Relaxed structures: ZnBeSe2

Shear strain was applied to ZnBeSe2 between [110] and [001]. The strain is the decrease of the right angle between them, in hundredths of a radian. Only the atoms relaxed in the strained cells.

ZnBeSe2 (I-42d), relaxed in r2SCAN+D3(BJ) (our DFT code):
{"group": "I-42d", "cell": {"a": 5.404, "c": 10.646}, "sites": [["Be", "4b", 0, 0, 0.5], ["Se", "8d", 0.2183, 0.75, 0.625], ["Zn", "4a", 0, 0, 0]]}

ZnBeSe2 (I-42d), +1.5% shear strain between [110] and [001], relaxed in r2SCAN (our DFT code):
{"group": "Cc", "cell": {"a": 7.685, "b": 7.684, "c": 6.544, "beta": 125.09}, "sites": [["Be", "4a", 0.3747, 0.1251, 0.0001], ["Se", "4a", 0.0164, 0.1407, 0.75], ["Se", "4a", 0.485, 0.1094, 0.7499], ["Zn", "4a", 0.3739, 0.3753, 0.5]]}

ZnBeSe2 (I-42d), +1.5% shear strain between [110] and [001], relaxed in PBEsol (our DFT code):
{"group": "Cc", "cell": {"a": 7.635, "b": 7.635, "c": 6.505, "beta": 125.07}, "sites": [["Be", "4a", 0.3746, 0.1252, 0], ["Se", "4a", 0.0169, 0.1411, 0.75], ["Se", "4a", 0.4847, 0.109, 0.7499], ["Zn", "4a", 0.3739, 0.3753, 0.5]]}

ZnBeSe2 (I-42d), +1.5% shear strain between [110] and [001], relaxed in PBEsol+D3 (GPAW):
{"group": "Cc", "cell": {"a": 7.577, "b": 7.577, "c": 6.457, "beta": 125.06}, "sites": [["Be", "4a", 0.3745, 0.1252, 0], ["Se", "4a", 0.0168, 0.1409, 0.75], ["Se", "4a", 0.485, 0.1091, 0.75], ["Zn", "4a", 0.3738, 0.3752, 0.5]]}

ZnBeSe2 (I-42d), +3% shear strain between [110] and [001], relaxed in r2SCAN (our DFT code):
{"group": "Cc", "cell": {"a": 7.685, "b": 7.684, "c": 6.498, "beta": 124.52}, "sites": [["Be", "4a", 0.3745, 0.1253, 0.0002], ["Se", "4a", 0.0171, 0.1407, 0.75], ["Se", "4a", 0.4856, 0.1094, 0.7498], ["Zn", "4a", 0.3728, 0.3756, 0.5]]}

ZnBeSe2 (I-42d), +3% shear strain between [110] and [001], relaxed in PBEsol (our DFT code):
{"group": "Cc", "cell": {"a": 7.635, "b": 7.635, "c": 6.458, "beta": 124.5}, "sites": [["Be", "4a", 0.3742, 0.1253, 0.0002], ["Se", "4a", 0.0177, 0.1411, 0.75], ["Se", "4a", 0.4854, 0.109, 0.7498], ["Zn", "4a", 0.3727, 0.3755, 0.5]]}

ZnBeSe2 (I-42d), +3% shear strain between [110] and [001], relaxed in PBEsol+D3 (GPAW):
{"group": "Cc", "cell": {"a": 7.578, "b": 7.577, "c": 6.411, "beta": 124.49}, "sites": [["Be", "4a", 0.374, 0.1254, 0.0002], ["Se", "4a", 0.0176, 0.1409, 0.75], ["Se", "4a", 0.4858, 0.1092, 0.7499], ["Zn", "4a", 0.3726, 0.3754, 0.5]]}

ZnBeSe2 (I-42d), +4.5% shear strain between [110] and [001], relaxed in r2SCAN (our DFT code):
{"group": "Cc", "cell": {"a": 7.686, "b": 7.684, "c": 6.451, "beta": 123.95}, "sites": [["Be", "4a", 0.3743, 0.1254, 0.0005], ["Se", "4a", 0.0178, 0.1407, 0.75], ["Se", "4a", 0.4862, 0.1095, 0.7496], ["Zn", "4a", 0.3716, 0.3758, 0.5]]}

ZnBeSe2 (I-42d), +4.5% shear strain between [110] and [001], relaxed in PBEsol (our DFT code):
{"group": "Cc", "cell": {"a": 7.637, "b": 7.635, "c": 6.412, "beta": 123.93}, "sites": [["Be", "4a", 0.3739, 0.1255, 0.0004], ["Se", "4a", 0.0184, 0.1411, 0.7499], ["Se", "4a", 0.4861, 0.1091, 0.7496], ["Zn", "4a", 0.3716, 0.3758, 0.5]]}

ZnBeSe2 (I-42d), +4.5% shear strain between [110] and [001], relaxed in PBEsol+D3 (GPAW):
{"group": "Cc", "cell": {"a": 7.579, "b": 7.577, "c": 6.365, "beta": 123.92}, "sites": [["Be", "4a", 0.3736, 0.1256, 0.0004], ["Se", "4a", 0.0185, 0.1408, 0.7499], ["Se", "4a", 0.4866, 0.1092, 0.7497], ["Zn", "4a", 0.3714, 0.3756, 0.5]]}

ZnBeSe2 (I-42d), +4.5% shear strain between [110] and [001], relaxed in r2SCAN+D3(BJ) (our DFT code):
{"group": "Cc", "cell": {"a": 7.645, "b": 7.643, "c": 6.413, "beta": 123.96}, "sites": [["Be", "4a", 0.3741, 0.1255, 0.0004], ["Se", "4a", 0.0182, 0.1409, 0.7501], ["Se", "4a", 0.4862, 0.1094, 0.7495], ["Zn", "4a", 0.3715, 0.3759, 0.5]]}
